Relaxed structures: NaBi

One point defect at a time was put into NaBi: Na vacancy; Bi vacancy; Bi interstitial. The perfect cell has 32 atoms. Its lattice was held, and the atoms relaxed.

NaBi (P4/mmm), relaxed in PBE (Quantum ESPRESSO):
{"group": "P4/mmm", "cell": {"a": 3.438, "c": 4.904}, "sites": [["Bi", "1a", 0, 0, 0], ["Na", "1d", 0.5, 0.5, 0.5]]}

A neutral Na vacancy in NaBi (P4/mmm), 32-atom cell, relaxed in PBE (Quantum ESPRESSO):
{"group": "I4/mmm", "cell": {"a": 13.752, "c": 9.808}, "sites": [["Bi", "16k", 0.1256, 0.3744, 0.25], ["Bi", "16m", 0.1242, 0.1242, 0.2519], ["Na", "2b", 0, 0, 0.5], ["Na", "4c", 0, 0.5, 0], ["Na", "8h", 0.2498, 0.2498, 0.5], ["Na", "8i", 0, 0.2345, 0], ["Na", "8j", 0, 0.2499, 0.5]]}

A neutral Bi vacancy in NaBi (P4/mmm), 32-atom cell, relaxed in PBE (Quantum ESPRESSO):
{"group": "I4/mmm", "cell": {"a": 13.752, "c": 9.808}, "sites": [["Bi", "2b", 0, 0, 0.5], ["Bi", "4c", 0, 0.5, 0], ["Bi", "8h", 0.248, 0.248, 0.5], ["Bi", "8i", 0, 0.2531, 0], ["Bi", "8j", 0, 0.2495, 0.5], ["Na", "16k", 0.1247, 0.3753, 0.25], ["Na", "16m", 0.1257, 0.1257, 0.2421]]}

A neutral Bi interstitial in NaBi (P4/mmm), 32-atom cell, relaxed in PBE (Quantum ESPRESSO):
33
Lattice="0 0 9.8081 6.8759 6.8759 4.904 -6.8759 6.8759 -4.904" pbc="T T T"
Bi -5.157 6.935 -2.444
Bi -0.079 7.001 -0.049
Bi -3.355 3.508 0.128
Bi -3.346 6.78 0.189
Na 1.719 2.879 2.442
Na 1.719 5.544 2.358
Na -1.616 8.713 2.423
Na 1.719 10.989 2.448
Na -1.558 12.095 2.434
Na -1.559 1.76 2.469
Na -1.617 5.14 2.481
Na 1.719 8.323 2.552
Bi -3.346 7.071 4.72
Bi -3.347 10.348 4.772
Bi -0.059 3.617 4.985
Bi 3.497 3.617 4.985
Bi -0.079 6.854 4.955
Bi 3.516 6.854 4.955
Bi -0.083 10.384 5.032
Bi -0.092 13.656 5.094
Na 1.719 1.844 7.245
Na -1.822 1.837 7.327
Na -1.88 5.219 7.338
Na 1.719 8.609 7.301
Na 1.719 5.246 7.413
Na -1.878 8.636 7.373
Na 1.719 12.01 7.468
Bi -0.092 0.195 9.624
Bi -0.091 3.472 9.676
Bi -0.061 10.237 9.724
Bi 3.499 10.237 9.724
Bi 3.517 7.001 9.759
Na 5.055 5.14 12.289
